Relaxed structures: Cu5Sn

In Cu5Sn, every Sn atom was replaced by Al or Ag. Each began in the structure of Cu5Sn, and the atoms and the lattice relaxed within its symmetry.

Cu5Sn (F-43m), relaxed in WC (GPAW):
{"group": "F-43m", "cell": {"a": 6.853}, "sites": [["Cu", "4a", 0, 0, 0], ["Cu", "16e", 0.1255, 0.1255, 0.3745], ["Sn", "4d", 0.25, 0.25, 0.75]]}

Cu5Sn (F-43m), relaxed in r2SCAN+SOC (our DFT code):
{"group": "F-43m", "cell": {"a": 6.847}, "sites": [["Cu", "4a", 0, 0, 0], ["Cu", "16e", 0.1256, 0.1256, 0.3744], ["Sn", "4d", 0.25, 0.25, 0.75]]}

Cu5Sn (F-43m), relaxed in MS-B86bl (VASP):
{"group": "F-43m", "cell": {"a": 6.837}, "sites": [["Cu", "4a", 0, 0, 0], ["Cu", "16e", 0.1256, 0.1256, 0.3744], ["Sn", "4d", 0.25, 0.25, 0.75]]}

Cu5Sn (F-43m), relaxed in LDA (SIESTA):
{"group": "F-43m", "cell": {"a": 6.734}, "sites": [["Cu", "4a", 0, 0, 0], ["Cu", "16e", 0.1257, 0.1257, 0.3743], ["Sn", "4d", 0.25, 0.25, 0.75]]}

Cu5Al (F-43m), unstable to distortion according to a learned potential, relaxed in PBEsol (our DFT code):
{"group": "F-43m", "cell": {"a": 6.672}, "sites": [["Al", "4d", 0.25, 0.25, 0.75], ["Cu", "4a", 0, 0, 0], ["Cu", "16e", 0.1251, 0.1251, 0.3749]]}

Cu5Al (F-43m), unstable to distortion according to a learned potential, relaxed in WC (GPAW):
{"group": "F-43m", "cell": {"a": 6.706}, "sites": [["Al", "4d", 0.25, 0.25, 0.75], ["Cu", "4a", 0, 0, 0], ["Cu", "16e", 0.1251, 0.1251, 0.3749]]}

Cu5Al (F-43m), unstable to distortion according to a learned potential, relaxed in r2SCAN+SOC (our DFT code):
{"group": "F-43m", "cell": {"a": 6.69}, "sites": [["Al", "4d", 0.25, 0.25, 0.75], ["Cu", "4a", 0, 0, 0], ["Cu", "16e", 0.125, 0.125, 0.375]]}

Cu5Al (F-43m), unstable to distortion according to a learned potential, relaxed in MS-B86bl (VASP):
{"group": "F-43m", "cell": {"a": 6.689}, "sites": [["Al", "4d", 0.25, 0.25, 0.75], ["Cu", "4a", 0, 0, 0], ["Cu", "16e", 0.1251, 0.1251, 0.3749]]}

Cu5Al (F-43m), unstable to distortion according to a learned potential, relaxed in HSE06 (our DFT code):
{"group": "F-43m", "cell": {"a": 6.786}, "sites": [["Al", "4d", 0.25, 0.25, 0.75], ["Cu", "4a", 0, 0, 0], ["Cu", "16e", 0.125, 0.125, 0.375]]}

Cu5Al (F-43m), unstable to distortion according to a learned potential, relaxed in LDA (SIESTA):
{"group": "F-43m", "cell": {"a": 6.58}, "sites": [["Al", "4d", 0.25, 0.25, 0.75], ["Cu", "4a", 0, 0, 0], ["Cu", "16e", 0.1252, 0.1252, 0.3748]]}

Cu5Ag (F-43m), relaxed in PBEsol (our DFT code):
{"group": "F-43m", "cell": {"a": 6.718}, "sites": [["Ag", "4d", 0.25, 0.25, 0.75], ["Cu", "4a", 0, 0, 0], ["Cu", "16e", 0.1253, 0.1253, 0.3747]]}

Cu5Ag (F-43m), relaxed in WC (GPAW):
{"group": "F-43m", "cell": {"a": 6.753}, "sites": [["Ag", "4d", 0.25, 0.25, 0.75], ["Cu", "4a", 0, 0, 0], ["Cu", "16e", 0.1253, 0.1253, 0.3747]]}

Cu5Ag (F-43m), relaxed in r2SCAN+SOC (our DFT code):
{"group": "F-43m", "cell": {"a": 6.755}, "sites": [["Ag", "4d", 0.25, 0.25, 0.75], ["Cu", "4a", 0, 0, 0], ["Cu", "16e", 0.1253, 0.1253, 0.3747]]}

Cu5Ag (F-43m), relaxed in MS-B86bl (VASP):
{"group": "F-43m", "cell": {"a": 6.746}, "sites": [["Ag", "4d", 0.25, 0.25, 0.75], ["Cu", "4a", 0, 0, 0], ["Cu", "16e", 0.1253, 0.1253, 0.3747]]}

Cu5Ag (F-43m), relaxed in HSE06 (our DFT code):
{"group": "F-43m", "cell": {"a": 6.856}, "sites": [["Ag", "4d", 0.25, 0.25, 0.75], ["Cu", "4a", 0, 0, 0], ["Cu", "16e", 0.1253, 0.1253, 0.3747]]}

Cu5Ag (F-43m), relaxed in LDA (SIESTA):
{"group": "F-43m", "cell": {"a": 6.625}, "sites": [["Ag", "4d", 0.25, 0.25, 0.75], ["Cu", "4a", 0, 0, 0], ["Cu", "16e", 0.1254, 0.1254, 0.3746]]}

Cu5Al (F-43m), held on the lattice of Cu5Sn, relaxed in r2SCAN (our DFT code):
{"group": "F-43m", "cell": {"a": 6.847}, "sites": [["Al", "4d", 0.25, 0.25, 0.75], ["Cu", "4a", 0, 0, 0], ["Cu", "16e", 0.125, 0.125, 0.375]]}

Cu5Al (F-43m), held on the lattice of Cu5Sn, relaxed in PBEsol (our DFT code):
{"group": "F-43m", "cell": {"a": 6.819}, "sites": [["Al", "4d", 0.25, 0.25, 0.75], ["Cu", "4a", 0, 0, 0], ["Cu", "16e", 0.1251, 0.1251, 0.3749]]}

Cu5Al (F-43m), held on the lattice of Cu5Sn, relaxed in WC (GPAW):
{"group": "F-43m", "cell": {"a": 6.853}, "sites": [["Al", "4d", 0.25, 0.25, 0.75], ["Cu", "4a", 0, 0, 0], ["Cu", "16e", 0.1251, 0.1251, 0.3749]]}

Cu5Al (F-43m), held on the lattice of Cu5Sn, relaxed in r2SCAN+SOC (our DFT code):
{"group": "F-43m", "cell": {"a": 6.847}, "sites": [["Al", "4d", 0.25, 0.25, 0.75], ["Cu", "4a", 0, 0, 0], ["Cu", "16e", 0.125, 0.125, 0.375]]}

Cu5Al (F-43m), held on the lattice of Cu5Sn, relaxed in MS-B86bl (VASP):
{"group": "F-43m", "cell": {"a": 6.837}, "sites": [["Al", "4d", 0.25, 0.25, 0.75], ["Cu", "4a", 0, 0, 0], ["Cu", "16e", 0.1251, 0.1251, 0.3749]]}

Cu5Al (F-43m), held on the lattice of Cu5Sn, relaxed in HSE06 (our DFT code):
{"group": "F-43m", "cell": {"a": 6.934}, "sites": [["Al", "4d", 0.25, 0.25, 0.75], ["Cu", "4a", 0, 0, 0], ["Cu", "16e", 0.125, 0.125, 0.375]]}

Cu5Al (F-43m), held on the lattice of Cu5Sn, relaxed in LDA (SIESTA):
{"group": "F-43m", "cell": {"a": 6.734}, "sites": [["Al", "4d", 0.25, 0.25, 0.75], ["Cu", "4a", 0, 0, 0], ["Cu", "16e", 0.1252, 0.1252, 0.3748]]}
